Relaxed structures: TiS

In TiS, one Ti atom in 18 was replaced by Zr or Bi. All runs used one cell of 36 atoms, in which the atoms and the lattice relaxed.

TiS (I41md), relaxed in SG4 (VASP):
{"group": "I4_1md", "cell": {"a": 3.193, "c": 11.154}, "sites": [["S", "4a", 0, 0, 0.1661], ["Ti", "4a", 0, 0, 0.7499]]}

TiS (I41md), relaxed in PBEsol0 (our DFT code):
{"group": "I4_1md", "cell": {"a": 3.17, "c": 11.233}, "sites": [["S", "4a", 0, 0, 0.1659], ["Ti", "4a", 0, 0, 0.7501]]}

TiS (I41md), relaxed in HSE06 (our DFT code):
{"group": "I4_1md", "cell": {"a": 3.197, "c": 11.337}, "sites": [["S", "4a", 0, 0, 0.1659], ["Ti", "4a", 0, 0, 0.7501]]}

Zr substituting for Ti in TiS (I41md), 1 in 18, relaxed in r2SCAN (our DFT code):
{"group": "Imm2", "cell": {"a": 9.728, "b": 9.744, "c": 11.387}, "sites": [["S", "2a", 0, 0, 0.4161], ["S", "2b", 0, 0.5, 0.1664], ["S", "4c", 0.1663, 0, 0.6663], ["S", "4c", 0.1669, 0.5, 0.9162], ["S", "4d", 0, 0.1703, 0.1698], ["S", "4d", 0, 0.3333, 0.4163], ["S", "8e", 0.1669, 0.3336, 0.6655], ["S", "8e", 0.1698, 0.1713, 0.9142], ["Ti", "2b", 0, 0.5, 0.7497], ["Ti", "4c", 0.1658, 0.5, 0.4996], ["Ti", "4c", 0.1671, 0, 0.2509], ["Ti", "4d", 0, 0.1678, 0.7487], ["Ti", "4d", 0, 0.3349, 0.0002], ["Ti", "8e", 0.1657, 0.1657, 0.5003], ["Ti", "8e", 0.1665, 0.3341, 0.2499], ["Zr", "2a", 0, 0, 0.0004]]}

Zr substituting for Ti in TiS (I41md), 1 in 18, relaxed in PBEsol (our DFT code):
{"group": "Imm2", "cell": {"a": 9.622, "b": 9.637, "c": 11.231}, "sites": [["S", "2a", 0, 0, 0.4161], ["S", "2b", 0, 0.5, 0.1663], ["S", "4c", 0.1661, 0, 0.6665], ["S", "4c", 0.1669, 0.5, 0.9163], ["S", "4d", 0, 0.1703, 0.1702], ["S", "4d", 0, 0.3333, 0.4163], ["S", "8e", 0.167, 0.3336, 0.6654], ["S", "8e", 0.1699, 0.1716, 0.9141], ["Ti", "2b", 0, 0.5, 0.7498], ["Ti", "4c", 0.166, 0.5, 0.4994], ["Ti", "4c", 0.167, 0, 0.2509], ["Ti", "4d", 0, 0.168, 0.7489], ["Ti", "4d", 0, 0.3345, 0.0002], ["Ti", "8e", 0.1656, 0.1656, 0.5002], ["Ti", "8e", 0.1665, 0.3341, 0.2498], ["Zr", "2a", 0, 0, 0.0002]]}

Zr substituting for Ti in TiS (I41md), 1 in 18, relaxed in SG4 (VASP):
{"group": "Imm2", "cell": {"a": 9.612, "b": 9.627, "c": 11.203}, "sites": [["S", "2a", 0, 0, 0.4161], ["S", "2b", 0, 0.5, 0.1664], ["S", "4c", 0.1661, 0, 0.6665], ["S", "4c", 0.1669, 0.5, 0.9164], ["S", "4d", 0, 0.1703, 0.1702], ["S", "4d", 0, 0.3333, 0.4163], ["S", "8e", 0.167, 0.3336, 0.6654], ["S", "8e", 0.1698, 0.1716, 0.9141], ["Ti", "2b", 0, 0.5, 0.7497], ["Ti", "4c", 0.166, 0.5, 0.4993], ["Ti", "4c", 0.167, 0, 0.2509], ["Ti", "4d", 0, 0.1681, 0.7488], ["Ti", "4d", 0, 0.3345, 0.0002], ["Ti", "8e", 0.1656, 0.1656, 0.5002], ["Ti", "8e", 0.1665, 0.3341, 0.2498], ["Zr", "2a", 0, 0, 0.0002]]}

Zr substituting for Ti in TiS (I41md), 1 in 18, relaxed in PBEsol0 (our DFT code):
{"group": "Imm2", "cell": {"a": 9.547, "b": 9.561, "c": 11.28}, "sites": [["S", "2a", 0, 0, 0.4158], ["S", "2b", 0, 0.5, 0.1665], ["S", "4c", 0.1661, 0, 0.6662], ["S", "4c", 0.1671, 0.5, 0.916], ["S", "4d", 0, 0.1706, 0.1698], ["S", "4d", 0, 0.3331, 0.416], ["S", "8e", 0.1668, 0.3335, 0.6654], ["S", "8e", 0.1701, 0.1716, 0.914], ["Ti", "2b", 0, 0.5, 0.75], ["Ti", "4c", 0.1658, 0.5, 0.4997], ["Ti", "4c", 0.1671, 0, 0.251], ["Ti", "4d", 0, 0.1676, 0.749], ["Ti", "4d", 0, 0.335, 0.0003], ["Ti", "8e", 0.1656, 0.1654, 0.5004], ["Ti", "8e", 0.1666, 0.3342, 0.25], ["Zr", "2a", 0, 0, 0.0005]]}

Zr substituting for Ti in TiS (I41md), 1 in 18, relaxed in HSE06 (our DFT code):
{"group": "Imm2", "cell": {"a": 9.631, "b": 9.642, "c": 11.378}, "sites": [["S", "2a", 0, 0, 0.4159], ["S", "2b", 0, 0.5, 0.1666], ["S", "4c", 0.1662, 0, 0.6662], ["S", "4c", 0.1672, 0.5, 0.916], ["S", "4d", 0, 0.1705, 0.1696], ["S", "4d", 0, 0.3331, 0.4161], ["S", "8e", 0.1667, 0.3336, 0.6654], ["S", "8e", 0.17, 0.1713, 0.9141], ["Ti", "2b", 0, 0.5, 0.7501], ["Ti", "4c", 0.1658, 0.5, 0.4998], ["Ti", "4c", 0.1672, 0, 0.251], ["Ti", "4d", 0, 0.1676, 0.749], ["Ti", "4d", 0, 0.3351, 0.0002], ["Ti", "8e", 0.1657, 0.1655, 0.5003], ["Ti", "8e", 0.1666, 0.3341, 0.25], ["Zr", "2a", 0, 0, 0.0006]]}

Bi substituting for Ti in TiS (I41md), 1 in 18, spin-polarized, relaxed in r2SCAN (our DFT code):
{"group": "Imm2", "cell": {"a": 9.777, "b": 9.881, "c": 11.463}, "sites": [["Bi", "2a", 0, 0, 0.9888], ["S", "2a", 0, 0, 0.4152], ["S", "2b", 0, 0.5, 0.1674], ["S", "4c", 0.165, 0, 0.6682], ["S", "4c", 0.1683, 0.5, 0.9171], ["S", "4d", 0, 0.1789, 0.1738], ["S", "4d", 0, 0.3345, 0.4176], ["S", "8e", 0.167, 0.3353, 0.6653], ["S", "8e", 0.1803, 0.1847, 0.9117], ["Ti", "2b", 0, 0.5, 0.7501], ["Ti", "4c", 0.1655, 0.5, 0.4991], ["Ti", "4c", 0.1676, 0, 0.252], ["Ti", "4d", 0, 0.1709, 0.7494], ["Ti", "4d", 0, 0.3392, 0], ["Ti", "8e", 0.1625, 0.1629, 0.5011], ["Ti", "8e", 0.1659, 0.3343, 0.25]]}

Bi substituting for Ti in TiS (I41md), 1 in 18, spin-polarized, relaxed in PBEsol (our DFT code) (doubtful):
{"group": "Imm2", "cell": {"a": 9.665, "b": 9.776, "c": 11.299}, "sites": [["Bi", "2a", 0, 0, 0.9896], ["S", "2a", 0, 0, 0.4148], ["S", "2b", 0, 0.5, 0.1672], ["S", "4c", 0.1645, 0, 0.6683], ["S", "4c", 0.1686, 0.5, 0.9172], ["S", "4d", 0, 0.1784, 0.1744], ["S", "4d", 0, 0.3345, 0.4175], ["S", "8e", 0.167, 0.3354, 0.6651], ["S", "8e", 0.18, 0.1858, 0.9117], ["Ti", "2b", 0, 0.5, 0.7503], ["Ti", "4c", 0.166, 0.5, 0.4988], ["Ti", "4c", 0.1676, 0, 0.2516], ["Ti", "4d", 0, 0.1711, 0.7498], ["Ti", "4d", 0, 0.3385, 0], ["Ti", "8e", 0.1619, 0.1628, 0.5012], ["Ti", "8e", 0.1661, 0.3344, 0.2499]]}
